Relaxed structures: Ta4NbN5

One point defect at a time was put into Ta4NbN5: N vacancy (site 3 of 3); Ta vacancy (site 1 of 2). The perfect cell has 40 atoms. Its lattice was held, and the atoms relaxed.

Ta4NbN5 (P-6m2), relaxed in PBEsol:
{"group": "P-6m2", "cell": {"a": 2.926, "c": 14.342}, "sites": [["N", "1f", "2/3", "1/3", 0.5], ["N", "2i", "2/3", "1/3", 0.1007], ["N", "2i", "2/3", "1/3", 0.3], ["Nb", "1a", 0, 0, 0], ["Ta", "2g", 0, 0, 0.1998], ["Ta", "2g", 0, 0, 0.3999]]}

A neutral N vacancy (site 3 of 3) in Ta4NbN5 (P-6m2), 40-atom cell, relaxed in PBEsol:
{"group": "P-6m2", "cell": {"a": 5.852, "c": 14.342}, "sites": [["N", "2g", 0, 0, 0.1002], ["N", "2g", 0, 0, 0.2987], ["N", "3k", 0.0015, 0.5008, 0.5], ["N", "6n", 0.0001, 0.5001, 0.1007], ["N", "6n", 0.0006, 0.5003, 0.2997], ["Nb", "1e", "2/3", "1/3", 0], ["Nb", "3j", 0.1667, 0.3334, 0], ["Ta", "2i", "2/3", "1/3", 0.1991], ["Ta", "2i", "2/3", "1/3", 0.4002], ["Ta", "6n", 0.1662, 0.3324, 0.3986], ["Ta", "6n", 0.1664, 0.3327, 0.1995]]}

A neutral Ta vacancy (site 1 of 2) in Ta4NbN5 (P-6m2), 40-atom cell, relaxed in PBEsol:
{"group": "P3m1", "cell": {"a": 5.852, "c": 14.342}, "sites": [["N", "1b", "1/3", "2/3", 0.1006], ["N", "1b", "1/3", "2/3", 0.3], ["N", "1b", "1/3", "2/3", 0.5002], ["N", "1b", "1/3", "2/3", 0.7033], ["N", "1b", "1/3", "2/3", 0.896], ["N", "3d", 0.3314, 0.1657, 0.5021], ["N", "3d", 0.3317, 0.1659, 0.0985], ["N", "3d", 0.3321, 0.1661, 0.3], ["N", "3d", 0.3504, 0.1752, 0.6993], ["N", "3d", 0.3506, 0.1753, 0.9001], ["Nb", "1a", 0, 0, 0.9896], ["Nb", "3d", 0.5016, 0.0032, 0.9986], ["Ta", "1a", 0, 0, 0.1978], ["Ta", "1a", 0, 0, 0.4019], ["Ta", "1a", 0, 0, 0.6106], ["Ta", "3d", 0.0002, 0.5001, 0.4008], ["Ta", "3d", 0.0002, 0.5001, 0.1989], ["Ta", "3d", 0.5014, 0.0028, 0.6013], ["Ta", "3d", 0.5057, 0.0113, 0.8003]]}
